In4GaAlSb6 (C2)

The starting structure is that of InSb (I-4m2), with 1/6 of the In replaced by Ga and 1/6 of the In replaced by Al in one ordered arrangement.

Method
r2SCAN: meta-GGA DFT (our DFT code), gave the structure
MACE-MPA-0: machine-learned potential, relaxed for itself

Computing times, on virtual CPUs of a shared AMD EPYC server
Method | k-points | One run
r2SCAN (our DFT code) | 4×4×10 | 2 min on 2 CPUs
r2SCAN (VASP) | 4×4×10 | not given
MS1 (VASP) | 4×4×10 | not given
r2SCAN+SOC (our DFT code) | 4×4×10 | 2.7 min on 4 CPUs
HSE06 (our DFT code) | 4×4×10 | 80 s on 12 CPUs
MACE-MPA-0 | n/a | under 1 s on 1 CPU
One run is the wall time to compute the 12-atom cell from scratch, at fixed geometry with those k-points, plus any analysis of its bands, orbitals and charges, which differs between methods.

The density of states is a broadened average over interpolated bands, and can be 20% or more from the value at the Fermi level itself. The k-mesh alone can make changes of about 3% in the density of states, so its trend here is hardly resolved.

Structure
The crystal is monoclinic (C2). Its primitive cell in extended XYZ format, in Å:
12
Lattice="-4.0465 12.1232 -0.0106 -4.0465 -12.1232 -0.0106 0.008 0 3.2157" pbc="T T T"
Al -4.043 4.097 1.597
Ga -4.043 -4.097 1.597
In -4.047 -8.065 -0.011
In -4.047 0.01 -0.011
In -4.043 12.115 1.597
In -4.047 8.084 -0.011
Sb -2.063 6.013 2.312
Sb -6.022 6.013 0.882
Sb -5.954 2.161 2.337
Sb -5.976 -2.123 0.826
Sb -2.131 2.161 0.858
Sb -2.109 -2.123 2.368

Properties
Property | Method and value
Formation energy (eV/atom) | r2SCAN gives 0.023, MACE-MPA-0 gives 0.026
Bulk modulus (GPa) | MACE-MPA-0 gives 48
Density of states within 0.4 eV of E_F (states/eV per atom) | r2SCAN gives 0.38

Stability
At 0 K, MACE-MPA-0 finds it unstable, with imaginary vibration in a supercell of 48 atoms (down to 53i cm⁻¹). In r2SCAN it is unstable against its elements.